Relaxed structures: SrCaTiSnO6

Hydrostatic pressure was applied to SrCaTiSnO6. The atoms and the lattice relaxed at each pressure.

SrCaTiSnO6 (Pmmm), at 2.5 GPa, relaxed in PBEsol (GPAW):
{"group": "Pmmm", "cell": {"a": 3.947, "b": 5.555, "c": 5.57}, "sites": [["Ca", "1f", 0.5, 0.5, 0], ["O", "1b", 0.5, 0, 0], ["O", "1h", 0.5, 0.5, 0.5], ["O", "4u", 0, 0.2465, 0.2419], ["Sn", "1g", 0, 0.5, 0.5], ["Sr", "1d", 0.5, 0, 0.5], ["Ti", "1a", 0, 0, 0]]}

SrCaTiSnO6 (Pmmm), at 5 GPa, relaxed in PBEsol (GPAW):
{"group": "Pmmm", "cell": {"a": 3.929, "b": 5.531, "c": 5.547}, "sites": [["Ca", "1f", 0.5, 0.5, 0], ["O", "1b", 0.5, 0, 0], ["O", "1h", 0.5, 0.5, 0.5], ["O", "4u", 0, 0.2466, 0.2419], ["Sn", "1g", 0, 0.5, 0.5], ["Sr", "1d", 0.5, 0, 0.5], ["Ti", "1a", 0, 0, 0]]}

SrCaTiSnO6 (Pmmm), at 7.5 GPa, relaxed in PBEsol (GPAW):
{"group": "Pmmm", "cell": {"a": 3.912, "b": 5.508, "c": 5.524}, "sites": [["Ca", "1f", 0.5, 0.5, 0], ["O", "1b", 0.5, 0, 0], ["O", "1h", 0.5, 0.5, 0.5], ["O", "4u", 0, 0.2467, 0.2418], ["Sn", "1g", 0, 0.5, 0.5], ["Sr", "1d", 0.5, 0, 0.5], ["Ti", "1a", 0, 0, 0]]}

SrCaTiSnO6 (Pmmm), at 10 GPa, relaxed in PBEsol (GPAW):
{"group": "Pmmm", "cell": {"a": 3.897, "b": 5.487, "c": 5.503}, "sites": [["Ca", "1f", 0.5, 0.5, 0], ["O", "1b", 0.5, 0, 0], ["O", "1h", 0.5, 0.5, 0.5], ["O", "4u", 0, 0.2468, 0.2417], ["Sn", "1g", 0, 0.5, 0.5], ["Sr", "1d", 0.5, 0, 0.5], ["Ti", "1a", 0, 0, 0]]}
